Relaxed structures: CdCN2

Films of CdCN2 with (10-10) faces were cut to different thicknesses. Each has the bulk's composition, and bare surfaces. The in-plane lattice was held at the bulk's, and all atoms relaxed.

The (10-10) surface of CdCN2 (R-3m), 4.1 Å film, relaxed in r2SCAN (our DFT code):
16
Lattice="3.5474 0 0 0 14.548 0 0 0 16.0542" pbc="T T F"
N 1.774 1.836 6.227
Cd 1.774 9.582 6.622
C 1.774 2.956 6.681
N 0 13.23 6.922
N 1.774 4.12 7.126
C 0 12.06 7.132
N 0 10.802 7.361
Cd 1.774 0.173 7.639
Cd 0 4.676 8.415
N 1.774 8.595 8.693
N 0 0.73 8.928
C 1.774 7.337 8.923
N 1.774 6.167 9.132
C 0 1.894 9.374
Cd 0 9.816 9.432
N 0 3.013 9.827

The (10-10) surface of CdCN2 (R-3m), 4.1 Å film, relaxed in PBEsol (our DFT code):
16
Lattice="3.5266 0 0 0 14.5002 0 0 0 16.0542" pbc="T T F"
N 1.763 1.821 6.236
Cd 1.763 9.547 6.639
C 1.763 2.944 6.694
N 0 13.204 6.926
N 1.763 4.114 7.144
C 0 12.027 7.13
N 0 10.763 7.356
Cd 1.763 0.173 7.637
Cd 0 4.66 8.417
N 1.763 8.571 8.698
N 0 0.72 8.911
C 1.763 7.307 8.924
N 1.763 6.13 9.128
C 0 1.889 9.36
Cd 0 9.787 9.415
N 0 3.013 9.819

The (10-10) surface of CdCN2 (R-3m), 4.1 Å film, relaxed in r2SCAN+D3(BJ) (our DFT code):
16
Lattice="3.5269 0 0 0 14.5461 0 0 0 16.0542" pbc="T T F"
N 1.763 1.837 6.226
Cd 1.763 9.568 6.62
C 1.763 2.958 6.677
N 0 13.226 6.915
N 1.763 4.123 7.119
C 0 12.057 7.128
N 0 10.8 7.361
Cd 1.763 0.175 7.636
Cd 0 4.674 8.418
N 1.763 8.595 8.693
N 0 0.726 8.936
C 1.763 7.338 8.926
N 1.763 6.169 9.139
C 0 1.891 9.378
Cd 0 9.826 9.434
N 0 3.011 9.828

The (10-10) surface of CdCN2 (R-3m), 4.1 Å film, relaxed in LDA (CP2K):
16
Lattice="3.4869 0 0 0 14.4879 0 0 0 16.0542" pbc="T T F"
N 1.743 1.805 6.263
Cd 1.743 9.525 6.638
C 1.743 2.931 6.705
N 0 13.19 6.951
N 1.743 4.098 7.145
C 0 12.015 7.146
N 0 10.757 7.367
Cd 1.743 0.156 7.646
Cd 0 4.673 8.408
N 1.743 8.56 8.687
N 0 0.731 8.91
C 1.743 7.302 8.908
N 1.743 6.127 9.103
C 0 1.899 9.349
Cd 0 9.792 9.416
N 0 3.024 9.791

The (10-10) surface of CdCN2 (R-3m), 5.1 Å film, relaxed in r2SCAN (our DFT code):
20
Lattice="3.5474 0 0 0 14.548 0 0 0 17.0722" pbc="T T F"
Cd 1.774 9.808 6.52
N 1.774 1.343 6.827
C 1.774 2.533 6.829
N 1.774 3.803 6.793
N 0 10.843 7.077
C 0 12.12 7.211
N 0 13.278 7.434
Cd 0 4.632 7.679
N 1.774 8.476 8.304
Cd 1.774 0 8.536
C 1.774 7.274 8.536
N 1.774 6.072 8.768
Cd 0 9.916 9.393
N 0 1.27 9.638
C 0 2.428 9.861
N 0 3.705 9.995
C 1.774 12.015 10.244
N 1.774 13.205 10.245
N 1.774 10.745 10.279
Cd 1.774 4.74 10.552

The (10-10) surface of CdCN2 (R-3m), 5.1 Å film, relaxed in PBEsol (our DFT code):
20
Lattice="3.5266 0 0 0 14.5002 0 0 0 17.0722" pbc="T T F"
Cd 1.763 9.769 6.527
N 1.763 1.32 6.837
C 1.763 2.518 6.848
N 1.763 3.791 6.818
N 0 10.803 7.074
C 0 12.084 7.213
N 0 13.247 7.449
Cd 0 4.621 7.698
N 1.763 8.46 8.315
Cd 1.763 0 8.536
C 1.763 7.25 8.536
N 1.763 6.04 8.757
Cd 0 9.88 9.374
N 0 1.253 9.623
C 0 2.416 9.859
N 0 3.697 9.998
C 1.763 11.982 10.224
N 1.763 13.18 10.235
N 1.763 10.709 10.255
Cd 1.763 4.731 10.545

The (10-10) surface of CdCN2 (R-3m), 5.1 Å film, relaxed in r2SCAN+D3(BJ) (our DFT code):
20
Lattice="3.5269 0 0 0 14.5461 0 0 0 17.0722" pbc="T T F"
Cd 1.763 9.784 6.496
N 1.763 1.343 6.82
C 1.763 2.535 6.816
N 1.763 3.802 6.775
N 0 10.832 7.112
C 0 12.109 7.233
N 0 13.27 7.439
Cd 0 4.648 7.685
N 1.763 8.479 8.322
Cd 1.763 0 8.536
C 1.763 7.273 8.536
N 1.763 6.067 8.75
Cd 0 9.898 9.387
N 0 1.276 9.633
C 0 2.437 9.839
N 0 3.715 9.96
N 1.763 10.744 10.297
C 1.763 12.011 10.256
N 1.763 13.203 10.252
Cd 1.763 4.762 10.576

The (10-10) surface of CdCN2 (R-3m), 5.1 Å film, relaxed in LDA (CP2K):
20
Lattice="3.4869 0 0 0 14.4879 0 0 0 17.0722" pbc="T T F"
Cd 1.743 9.728 6.508
N 1.743 1.297 6.818
C 1.743 2.494 6.837
N 1.743 3.757 6.828
N 0 10.782 7.154
C 0 12.056 7.284
N 0 13.219 7.509
Cd 0 4.642 7.705
N 1.743 8.459 8.363
Cd 1.743 0 8.536
C 1.743 7.244 8.536
N 1.743 6.029 8.709
Cd 0 9.846 9.367
N 0 1.269 9.563
C 0 2.432 9.788
N 0 3.706 9.918
N 1.743 10.731 10.244
C 1.743 11.994 10.235
N 1.743 13.191 10.255
Cd 1.743 4.76 10.565

The (10-10) surface of CdCN2 (R-3m), 6.1 Å film, relaxed in r2SCAN (our DFT code):
24
Lattice="3.5474 0 0 0 14.548 0 0 0 18.0903" pbc="T T F"
N 1.774 1.811 5.501
C 1.774 2.938 5.949
N 1.774 4.107 6.376
Cd 1.774 0.439 7.078
Cd 0 4.881 7.402
N 0 11.004 7.367
C 0 12.236 7.404
N 0 13.455 7.465
Cd 1.774 10.083 8.235
N 1.774 6.066 8.501
N 0 1.366 8.655
C 1.774 7.196 8.935
C 0 2.502 9.155
N 1.774 8.333 9.435
N 0 3.633 9.589
Cd 0 14.164 9.855
N 1.774 10.791 10.625
Cd 1.774 4.818 10.689
C 1.774 12.011 10.687
N 1.774 13.243 10.723
Cd 0 9.26 11.013
N 0 5.592 11.714
C 0 6.761 12.141
N 0 7.888 12.59

The (10-10) surface of CdCN2 (R-3m), 6.1 Å film, relaxed in PBEsol (our DFT code):
24
Lattice="3.5266 0 0 0 14.5002 0 0 0 18.0903" pbc="T T F"
N 1.763 1.806 5.52
C 1.763 2.94 5.966
N 1.763 4.118 6.385
Cd 1.763 0.429 7.073
Cd 0 4.879 7.41
N 0 10.963 7.408
C 0 12.202 7.405
N 0 13.428 7.428
Cd 1.763 10.049 8.256
N 1.763 6.033 8.507
N 0 1.354 8.65
C 1.763 7.172 8.939
C 0 2.495 9.151
N 1.763 8.313 9.441
N 0 3.633 9.583
Cd 0 14.118 9.834
Cd 1.763 4.787 10.68
N 1.763 10.739 10.662
C 1.763 11.965 10.686
N 1.763 13.204 10.682
Cd 0 9.238 11.018
N 0 5.549 11.705
C 0 6.727 12.124
N 0 7.861 12.57

The (10-10) surface of CdCN2 (R-3m), 6.1 Å film, relaxed in r2SCAN+D3(BJ) (our DFT code):
24
Lattice="3.5269 0 0 0 14.5461 0 0 0 18.0903" pbc="T T F"
N 1.763 1.8 5.506
C 1.763 2.928 5.953
N 1.763 4.097 6.377
Cd 1.763 0.436 7.088
N 0 11.002 7.346
Cd 0 4.881 7.405
C 0 12.232 7.406
N 0 13.45 7.49
Cd 1.763 10.074 8.227
N 1.763 6.064 8.498
N 0 1.368 8.659
C 1.763 7.194 8.932
C 0 2.503 9.158
N 1.763 8.33 9.431
N 0 3.634 9.592
Cd 0 14.169 9.863
N 1.763 10.793 10.6
Cd 1.763 4.816 10.685
C 1.763 12.011 10.684
N 1.763 13.242 10.744
Cd 0 9.261 11.002
N 0 5.6 11.713
C 0 6.77 12.138
N 0 7.897 12.584

The (10-10) surface of CdCN2 (R-3m), 6.1 Å film, relaxed in LDA (CP2K):
24
Lattice="3.4869 0 0 0 14.4879 0 0 0 18.0903" pbc="T T F"
N 1.743 1.794 5.548
C 1.743 2.925 5.987
N 1.743 4.095 6.411
Cd 1.743 0.423 7.095
Cd 0 4.884 7.423
N 0 10.959 7.413
C 0 12.191 7.426
N 0 13.413 7.476
Cd 1.743 10.026 8.257
N 1.743 6.025 8.514
N 0 1.362 8.647
C 1.743 7.159 8.945
C 0 2.499 9.145
N 1.743 8.297 9.443
N 0 3.634 9.576
Cd 0 14.121 9.833
N 1.743 10.733 10.614
Cd 1.743 4.774 10.667
C 1.743 11.955 10.664
N 1.743 13.188 10.678
Cd 0 9.235 10.995
N 0 5.563 11.679
C 0 6.734 12.103
N 0 7.865 12.542
